Crystal record: NaLi3Cl4 (Imm2)

NaLi3Cl4 was modelled from LiF (P63/mmc) by replacing F by Cl, then replacing 25% of the Li by Na in an ordered pattern.

The geometry is from r2SCAN (our DFT code, 500 eV cutoff) under symmetry constraints. Values from the hybrid HSE06 (our DFT code) and PBEsol (our DFT code) follow a separate relaxation.

Computing times, on virtual CPUs of a shared AMD EPYC server
Method | k-points | One run
r2SCAN (our DFT code) | 7×7×7 | 63 s on 1 CPU
PBEsol (our DFT code) | 7×7×7 | 48 s on 1 CPU
HSE06 (our DFT code) | 4×4×4 | 78 s on 1 CPU
One run is the wall time to compute the 8-atom cell from scratch, at fixed geometry with those k-points, plus any analysis of its bands, orbitals and charges, which differs between methods. Semilocal runs correct the energies, forces and stresses of HSE06 (our DFT code) for a coarse k-mesh, and a single run's time leaves them out.

A machine-learned potential finds that this structure, once disturbed, distorts and gains at least 5 meV per atom. The HSE06 k-mesh is coarse, which can put its gap about 0.05 eV off.

The crystal is orthorhombic (Imm2). Its primitive cell in POSCAR format:
NaLi3Cl4
1.0
2.1236 -3.6781 0
-4.3455 -0.0568 -5.3335
4.3455 0.0568 -5.3335
Na Li Cl
1 3 4
Direct
0.3403 0.7153 0.0347
0.3336 0.2086 0.5414
0.6646 0.2918 0.9627
0.6646 0.7873 0.4582
0.3343 0.4562 0.7876
0.3343 0.9624 0.2938
0.6421 0.5171 0.2329
0.6862 0.0612 0.6888

Property | Method and value
Band gap (eV) | r2SCAN gives 5.94, HSE06 gives 6.57, PBEsol gives 5.20
Formation energy (eV/atom) | r2SCAN gives −2.030, HSE06 gives −1.915, PBEsol gives −1.830
Volume per atom (Å³) | r2SCAN gives 21.47, HSE06 gives 21.65, PBEsol gives 21.14
Mean static permittivity | r2SCAN gives 20.8, PBEsol gives 10.7
Bulk modulus (GPa) | PBEsol gives 25

In r2SCAN the gap is direct in this ordered cell; the valence edge is mainly Cl p; the conduction edge is mainly Li s, Cl s and Na s. OFR2 in the program VASP has no result, as its relaxation didn't settle in 14 steps.

At 0 K, r2SCAN finds no imaginary vibration at the zone centre, though HSE06 finds it unstable, with imaginary vibration at the zone centre (down to 55i cm⁻¹).